Relaxed structures: SnPt2Se6

Sheets with different numbers of layers were taken from layered SnPt2Se6, stacked as in the bulk. Each sheet stands free in vacuum, and its atoms and in-plane lattice relaxed.

A sheet of SnPt2Se6 (C2/m), 1 layer, relaxed in PBE+D3(BJ) (VASP):
9
Lattice="9.8624 0.0007 0 -0.7129 3.6807 0 0 0 15.9281" pbc="T T F"
Se 7.94 3.447 6.437
Se 5.276 1.022 6.638
Se 1.918 2.281 6.564
Pt 3.19 0.618 7.975
Sn -0.356 1.84 7.964
Pt 5.96 3.064 7.953
Se 3.874 2.66 9.29
Se 7.232 1.401 9.364
Se 1.209 0.234 9.491

A sheet of SnPt2Se6 (C2/m), 2 layers, relaxed in PBE+D3(BJ) (VASP):
18
Lattice="9.9223 0.0006 0 -0.7172 3.7032 0 0 0 21.0848" pbc="T T F"
Se 7.988 3.468 6.339
Se 1.958 2.3 6.446
Se 5.349 1.036 6.565
Sn -0.33 1.857 7.817
Pt 3.238 0.627 7.858
Pt 6.025 3.088 7.887
Se 3.905 2.677 9.17
Se 1.241 0.24 9.343
Se 7.346 1.423 9.26
Se 5.13 0.993 11.742
Se 8.23 3.515 11.824
Se 1.748 2.26 11.915
Pt 3.133 0.607 13.227
Pt 9.551 1.85 13.198
Sn 5.984 3.08 13.268
Se 1.022 0.198 14.52
Se 3.696 2.637 14.638
Se 7.588 1.47 14.745
